Relaxed structures: Al6N5P

One point defect at a time was put into Al6N5P: N vacancy (site 2 of 2); N-on-Al antisite (site 2 of 3). The perfect cell has 36 atoms. Its lattice was held, and the atoms relaxed.

Al6N5P (P31m), relaxed in HSE06:
{"group": "P31m", "cell": {"a": 5.593, "c": 5.16}, "sites": [["Al", "1a", 0, 0, 0.9226], ["Al", "2b", "1/3", "2/3", 0.0109], ["Al", "3c", 0, 0.6143, 0.5156], ["N", "2b", "1/3", "2/3", 0.382], ["N", "3c", 0, 0.6477, 0.8816], ["P", "1a", 0, 0, 0.3797]]}

A neutral N vacancy (site 2 of 2) in Al6N5P (P31m), 36-atom cell, spin-polarized, relaxed in HSE06:
{"group": "R3", "cell": {"a": 9.687, "c": 15.48}, "sites": [["Al", "3a", 0, 0, 0.0017], ["Al", "3a", 0, 0, 0.3309], ["Al", "3a", 0, 0, 0.6704], ["Al", "9b", 0.0003, 0.6672, 0.6411], ["Al", "9b", 0.0034, 0.3356, 0.004], ["Al", "9b", 0.0643, 0.1914, 0.5097], ["Al", "9b", 0.078, 0.2059, 0.8378], ["Al", "9b", 0.0785, 0.2059, 0.1697], ["N", "3a", 0, 0, 0.1257], ["N", "3a", 0, 0, 0.7947], ["N", "9b", 0, 0.3312, 0.4611], ["N", "9b", 0.0991, 0.2194, 0.6313], ["N", "9b", 0.0998, 0.2175, 0.2909], ["N", "9b", 0.1003, 0.2169, 0.9599], ["P", "9b", 0.0029, 0.6781, 0.4598]]}

A neutral N vacancy (site 2 of 2) in Al6N5P (P31m), 36-atom cell, spin-polarized, relaxed in PBEsol:
{"group": "R3", "cell": {"a": 9.708, "c": 15.511}, "sites": [["Al", "3a", 0, 0, 0.0018], ["Al", "3a", 0, 0, 0.3326], ["Al", "3a", 0, 0, 0.6704], ["Al", "9b", 0.0004, 0.6663, 0.307], ["Al", "9b", 0.0034, 0.3354, 0.0041], ["Al", "9b", 0.0632, 0.1906, 0.5093], ["Al", "9b", 0.078, 0.2059, 0.8378], ["Al", "9b", 0.0784, 0.2056, 0.17], ["N", "3a", 0, 0, 0.1255], ["N", "3a", 0, 0, 0.7945], ["N", "9b", 0.0019, 0.3352, 0.1277], ["N", "9b", 0.0989, 0.2191, 0.6312], ["N", "9b", 0.0997, 0.2172, 0.2915], ["N", "9b", 0.1003, 0.2168, 0.96], ["P", "9b", 0.003, 0.6783, 0.4597]]}

A neutral N vacancy (site 2 of 2) in Al6N5P (P31m), 36-atom cell, spin-polarized, relaxed in r2SCAN:
{"group": "R3", "cell": {"a": 9.7, "c": 15.493}, "sites": [["Al", "3a", 0, 0, 0.0018], ["Al", "3a", 0, 0, 0.3311], ["Al", "3a", 0, 0, 0.6699], ["Al", "9b", 0.0002, 0.6663, 0.3078], ["Al", "9b", 0.0032, 0.3353, 0.0041], ["Al", "9b", 0.0646, 0.1915, 0.5095], ["Al", "9b", 0.0784, 0.2059, 0.8378], ["Al", "9b", 0.0787, 0.206, 0.1697], ["N", "3a", 0, 0, 0.1258], ["N", "3a", 0, 0, 0.7944], ["N", "9b", 0, 0.3315, 0.4612], ["N", "9b", 0.0992, 0.2196, 0.6313], ["N", "9b", 0.0996, 0.2175, 0.2911], ["N", "9b", 0.1001, 0.2167, 0.9599], ["P", "9b", 0.0026, 0.6778, 0.4599]]}

A neutral N-on-Al antisite (site 2 of 3) in Al6N5P (P31m), 36-atom cell, relaxed in HSE06:
{"group": "R3", "cell": {"a": 9.687, "c": 15.48}, "sites": [["Al", "3a", 0, 0, 0.0023], ["Al", "3a", 0, 0, 0.3369], ["Al", "9b", 0.0014, 0.6633, 0.3071], ["Al", "9b", 0.0023, 0.334, 0.0027], ["Al", "9b", 0.0724, 0.2017, 0.509], ["Al", "9b", 0.0818, 0.2272, 0.8419], ["Al", "9b", 0.0864, 0.2055, 0.171], ["N", "3a", 0, 0, 0.1256], ["N", "3a", 0, 0, 0.4614], ["N", "3a", 0, 0, 0.7019], ["N", "3a", 0, 0, 0.778], ["N", "9b", 0.0089, 0.3335, 0.126], ["N", "9b", 0.089, 0.5331, 0.2907], ["N", "9b", 0.1, 0.2152, 0.2927], ["N", "9b", 0.1015, 0.2158, 0.9595], ["P", "9b", 0.0102, 0.6723, 0.4574]]}

A neutral N-on-Al antisite (site 2 of 3) in Al6N5P (P31m), 36-atom cell, relaxed in PBEsol:
{"group": "R3", "cell": {"a": 9.708, "c": 15.511}, "sites": [["Al", "3a", 0, 0, 0.0023], ["Al", "3a", 0, 0, 0.3374], ["Al", "9b", 0.0008, 0.6651, 0.3066], ["Al", "9b", 0.0028, 0.334, 0.0029], ["Al", "9b", 0.0726, 0.2017, 0.509], ["Al", "9b", 0.079, 0.2193, 0.8395], ["Al", "9b", 0.0833, 0.205, 0.1713], ["N", "3a", 0, 0, 0.1256], ["N", "3a", 0, 0, 0.4615], ["N", "3a", 0, 0, 0.6995], ["N", "3a", 0, 0, 0.7797], ["N", "9b", 0.0072, 0.334, 0.1262], ["N", "9b", 0.0921, 0.5358, 0.2922], ["N", "9b", 0.099, 0.2148, 0.2932], ["N", "9b", 0.1005, 0.2153, 0.9589], ["P", "9b", 0.0076, 0.6717, 0.458]]}

A neutral N-on-Al antisite (site 2 of 3) in Al6N5P (P31m), 36-atom cell, relaxed in r2SCAN:
{"group": "R3", "cell": {"a": 9.7, "c": 15.493}, "sites": [["Al", "3a", 0, 0, 0.0021], ["Al", "3a", 0, 0, 0.337], ["Al", "9b", 0.001, 0.6646, 0.3072], ["Al", "9b", 0.0025, 0.3338, 0.0027], ["Al", "9b", 0.0734, 0.2022, 0.5086], ["Al", "9b", 0.081, 0.2222, 0.8402], ["Al", "9b", 0.0842, 0.2054, 0.171], ["N", "3a", 0, 0, 0.1256], ["N", "3a", 0, 0, 0.4616], ["N", "3a", 0, 0, 0.7023], ["N", "3a", 0, 0, 0.7814], ["N", "9b", 0.0071, 0.3336, 0.1262], ["N", "9b", 0.0898, 0.5343, 0.2911], ["N", "9b", 0.099, 0.2149, 0.2928], ["N", "9b", 0.1008, 0.2155, 0.9589], ["P", "9b", 0.0076, 0.6714, 0.4579]]}
